Tetragonal TiAu2In from first principles

TiAu2In was derived from TiAu2Al (P4/mmm) by replacing Al by In.

How was it computed?
Our DFT code relaxed the cell in r2SCAN, with our DFT code's soft PAW datasets, plane waves to 500 eV, Gaussian smearing of 0.1 eV. A copy was also relaxed with the hybrid HSE06 (our DFT code) and PBEsol (our DFT code).

Computing times, on virtual CPUs of a shared AMD EPYC server
Method | k-points | One run
r2SCAN (our DFT code) | 13×13×6 | 74 s on 1 CPU
r2SCAN (VASP) | 13×13×6 | not given
PBEsol (our DFT code) | 13×13×6 | 30 s on 1 CPU
r2SCAN-L (VASP) | 13×13×6 | not given
r2SCAN (our DFT code, second run) | 13×13×6 | 40 s on 1 CPU
HSE06 (our DFT code) | 11×11×5 | 41 s on 8 CPUs
PBEsol+DMFT (w2dynamics) | 16×16×6 | not given
One run is the wall time to compute the 4-atom cell from scratch, at fixed geometry with those k-points, plus any analysis of its bands, orbitals and charges, which differs between methods. DMFT's k-points and times are for primitive cells, which can have fewer atoms, and one run covers its bands and all the iterations of its loop.

r2SCAN tends to overstate a metal's moments. HSE06 tends to make a metal's bands too wide and its moments too large, so a GGA is often nearer to measurement. Bulk TiAu2In was computed with parallel spins. At its relaxed geometry under PBEsol, one antiparallel start ends within 15 meV per magnetic atom, so the true order is left open. That test may not hold for r2SCAN, which finds much larger moments.

What does the calculation predict?
Property | Method and value
Formation energy (eV/atom) | r2SCAN gives −0.351, HSE06 gives −0.340, PBEsol gives −0.323
Spin moment per atom (μB) | r2SCAN gives 0.23, HSE06 gives 0.25, PBEsol gives 0.18
Volume per atom (Å³) | r2SCAN gives 18.40, HSE06 gives 18.43, PBEsol gives 17.94
Bulk modulus (GPa) | PBEsol gives 122

It has no band gap in r2SCAN. It has none in HSE06 either. Dynamical mean-field theory (PBEsol+DMFT in w2dynamics; U = 3.7 eV and J = 0.57 eV on Ti d) describes the paramagnet at 600 K. Such results depend on U and J. The paramagnet is a metal whose quasiparticles are damped, so its mass enhancement is rough. It has a mass enhancement of 1.5 and no large unscreened d moment.

What is known of its stability?
At 0 K, r2SCAN finds no imaginary vibration at the zone centre.

Where are the atoms?
data_TiAu2In
_symmetry_space_group_name_H-M 'P4/mmm'
_symmetry_Int_Tables_number 123
_cell_length_a 3.107
_cell_length_b 3.107
_cell_length_c 7.626
_cell_angle_alpha 90
_cell_angle_beta 90
_cell_angle_gamma 90
loop_
_atom_site_label
_atom_site_fract_x
_atom_site_fract_y
_atom_site_fract_z
In1 0.5 0.5 0
Ti1 0.5 0.5 0.5
Au1 0 0 0.2695